Relaxed structures: Lu2CoAl8

Hydrostatic pressure was applied to Lu2CoAl8. The atoms and the lattice relaxed at each pressure.

Lu2CoAl8 (P4/mmm), at 3 GPa, relaxed in PBEsol (VASP):
{"group": "P4/mmm", "cell": {"a": 4.098, "c": 10.832}, "sites": [["Al", "2e", 0, 0.5, 0.5], ["Al", "2h", 0.5, 0.5, 0.3073], ["Al", "4i", 0, 0.5, 0.1182], ["Co", "1a", 0, 0, 0], ["Lu", "2g", 0, 0, 0.3079]]}

Lu2CoAl8 (P4/mmm), at 6 GPa, relaxed in PBEsol (VASP):
{"group": "P4/mmm", "cell": {"a": 4.062, "c": 10.737}, "sites": [["Al", "2e", 0, 0.5, 0.5], ["Al", "2h", 0.5, 0.5, 0.3077], ["Al", "4i", 0, 0.5, 0.1187], ["Co", "1a", 0, 0, 0], ["Lu", "2g", 0, 0, 0.3082]]}

Lu2CoAl8 (P4/mmm), at 12 GPa, relaxed in PBEsol (VASP):
{"group": "P4/mmm", "cell": {"a": 4.001, "c": 10.575}, "sites": [["Al", "2e", 0, 0.5, 0.5], ["Al", "2h", 0.5, 0.5, 0.3083], ["Al", "4i", 0, 0.5, 0.1194], ["Co", "1a", 0, 0, 0], ["Lu", "2g", 0, 0, 0.3087]]}
